Relaxed structures: GeSi5N8

One point defect at a time was put into GeSi5N8: N vacancy (site 7 of 8); Si vacancy (site 1 of 5); Si vacancy (site 3 of 5). The perfect cell has 28 atoms. Its lattice was held, and the atoms relaxed.

A neutral N vacancy (site 7 of 8) in GeSi5N8 (Pm), 28-atom cell, spin-polarized, relaxed in PBEsol (VASP):
27
Lattice="0 -5.8786 0 -3.8456 0 6.6452 -3.8688 -2.9393 -6.6585" pbc="T T T"
N -4.941 -7.348 -4.53
Ge -4.167 -5.764 -4.004
Ge -4.167 -3.054 -4.004
N -3.857 -5.883 -2.163
N -3.857 -2.935 -2.163
N -1.369 -4.409 -1.991
N -1.378 -1.47 -1.987
Si -2.236 -5.876 -1.567
Si -2.236 -2.942 -1.567
Si -5.251 -5.879 -1.142
Si -5.251 -2.939 -1.142
N -5.287 -7.348 -0.189
N -5.291 -4.409 -0.197
N -2.438 -5.885 0.184
N -2.438 -2.933 0.184
Si -2.471 -4.409 1.148
Si -2.533 -1.47 1.113
Si -5.47 -7.348 1.55
Si -5.434 -4.409 1.542
N -6.247 -5.867 2
N -6.247 -2.951 2
N -3.834 -4.409 2.214
N -3.836 -1.47 2.239
Si -3.606 -4.409 3.94
Si -3.62 -1.47 3.972
N -2.788 -5.882 4.454
N -2.788 -2.936 4.454

A neutral Si vacancy (site 1 of 5) in GeSi5N8 (Pm), 28-atom cell, spin-polarized, relaxed in PBEsol (VASP):
27
Lattice="0 -5.8786 0 -3.8456 0 6.6452 -3.8688 -2.9393 -6.6585" pbc="T T T"
N -4.979 -7.347 -4.513
N -4.979 -4.41 -4.513
Ge -4.098 -2.939 -3.985
Ge -4.121 -5.879 -3.933
N -3.775 -5.879 -2.156
N -3.834 -2.939 -2.172
N -1.371 -4.409 -1.951
N -1.371 -1.47 -1.951
Si -2.191 -5.879 -1.479
Si -2.213 -2.939 -1.513
Si -5.292 -2.939 -1.216
N -5.291 -7.476 -0.182
N -5.291 -4.281 -0.182
N -2.419 -5.879 0.228
N -2.449 -2.939 0.209
Si -2.513 -4.409 1.146
Si -2.513 -1.47 1.146
Si -5.445 -7.343 1.504
Si -5.445 -4.415 1.504
N -6.282 -5.879 1.932
N -6.237 -2.939 2.024
N -3.868 -4.443 2.211
N -3.868 -1.436 2.211
Si -3.621 -4.4 3.943
Si -3.621 -1.479 3.943
N -2.833 -2.939 4.307
N -2.815 -5.879 4.403
